Crystal record: CuPO2 (P4mm)

CuPO2 was modelled from AgSbO2 (P4mm; itself made from SnO by substitution) by replacing Sb by Bi, then replacing Ag by Cu, then replacing Bi by P.

How was it computed?
Structure relaxed by PBEsol in the program VASP. Relaxed separately: the machine-learned potential SevenNet-l3i5.

Computing times, on virtual CPUs of a shared server
Method | k-points | One run
PBEsol (VASP) | 10×10×11 | 58 s on 1 CPU
r2SCAN (VASP) | 10×10×11 | 6.6 min on 1 CPU
SevenNet-l3i5 | n/a | under 1 s on 1 CPU
One run is the wall time to compute the 4-atom cell from scratch, at fixed geometry with those k-points, plus any analysis of its bands, orbitals and charges, which differs between methods.

The cell's proportions changed by 24% as it relaxed. A machine-learned potential finds that this structure, once disturbed, distorts and gains at least 691 meV per atom. The relaxed crystal lies within 0.1 Å of the higher symmetry P4/mmm. In a test of crystals so near a higher symmetry, about one in twenty had stopped over 1 meV per atom short of its minimum. The density of states is a broadened average over interpolated bands, and can be 20% or more from the value at the Fermi level itself. The formation energy's elemental references include orthorhombic P. The Fermi velocity is from interpolated bands, which at times puts it 10 to 20% too low.

What does the calculation predict?
Method | Formation energy (eV/atom) | Volume per atom (Å³) | Density of states at E_F (states/eV per atom) | Mean Fermi velocity (10⁵ m/s)
PBEsol | −0.536 | 10.36 | 0.26 | 6.2
SevenNet-l3i5 | −0.416 | 10.06 | n/a | n/a

It has no band gap in PBEsol, and the states at the Fermi level are mainly Cu d and O p. In GPAW, PBEsol gives a formation energy of −0.480 eV/atom. Local-orbital PBE in the program SIESTA disagrees on the mean Fermi velocity, giving 4.5 × 10⁵ m/s.

What is known of its stability?
At 0 K, SevenNet-l3i5 finds it unstable, with imaginary vibration at the zone centre (down to 729i cm⁻¹).

Where are the atoms?
The crystal is tetragonal (P4mm). Its primitive cell in POSCAR format:
CuPO2
1.0
3.9128 0 0
0 3.9128 0
0 0 2.707
O Cu P
2 1 1
Direct
0.5 0 0.9982
0 0.5 0.9982
0 0 0.0108
0.5 0.5 0.9927